Crystal record: Mg3CoAu2 (P4/mmm)

Mg3CoAu2 was built from Mg3IrAu2 (P4/mmm) by replacing Ir by Co.

We optimised the atoms and lattice with plane-wave r2SCAN in VASP, keeping the symmetry. We then ran RPA@r2SCAN (VASP) on the result. For comparison we relaxed it with PBEsol (VASP).

Computing times, on virtual CPUs of a shared Intel Xeon server
Method | k-points | One run
r2SCAN (VASP) | 11×11×4 | not given
PBEsol (VASP) | 11×11×4 | not given
MN15-L (VASP) | 11×11×4 | not given
LAK (VASP) | 11×11×4 | not given
RPA@r2SCAN (VASP) | n/a | not given
PBEsol+DMFT (w2dynamics) | 14×14×4 | 7.7 min on 8 CPUs
One run is the wall time to compute the 6-atom cell from scratch, at fixed geometry with those k-points, plus any analysis of its bands, orbitals and charges, which differs between methods. The RPA's time for a cell covers about twenty starts of its program, on the primitive cell and several k-meshes, which count as one run. DMFT's k-points and times are for primitive cells, which can have fewer atoms, and one run covers its bands and all the iterations of its loop.

The properties listed below are for a state with no moment on Co. The RPA's numerical error is about 5 meV per atom in a crystal with a clear gap and 15 in one without, or at times three times that, so it doesn't resolve smaller differences. Its formation energies count from magnetic elements whose own energies can be 0.1 to 0.2 eV per atom off. The density of states is a broadened average over interpolated bands, and can be 20% or more from the value at the Fermi level itself.

{"space_group": "P4/mmm (No. 123)", "abc_angstrom": [3.133, 3.133, 9.79], "angles": [90, 90, 90], "sites": [["Mg", "1a", 0, 0, 0], ["Mg", "2g", 0, 0, 0.3553], ["Co", "1d", 0.5, 0.5, 0.5], ["Au", "2h", 0.5, 0.5, 0.1819]]}

Property | Method and value
Formation energy (eV/atom) | r2SCAN gives −0.283, PBEsol gives −0.302, RPA@r2SCAN gives −0.278
Volume per atom (Å³) | r2SCAN gives 16.01, PBEsol gives 15.90
Bulk modulus (GPa) | r2SCAN gives 98, PBEsol gives 98
Density of states at E_F (states/eV per atom) | r2SCAN gives 0.40, PBEsol gives 0.55
Shear modulus (GPa) | r2SCAN gives 43, PBEsol gives 40

It has no band gap in r2SCAN, and the states at the Fermi level are mainly Co d. The hybrid HSE06 in the program VASP has no result, as it failed a test of convergence. Dynamical mean-field theory (PBEsol+DMFT in w2dynamics; U = 7.3 eV and J = 0.88 eV on Co d) describes the paramagnet at 600 K. Such results depend on U and J. The paramagnet is a Fermi liquid. It has a mass enhancement of 1.6 and no large unscreened d moment.

At 0 K, PBEsol finds no imaginary vibration at the zone centre.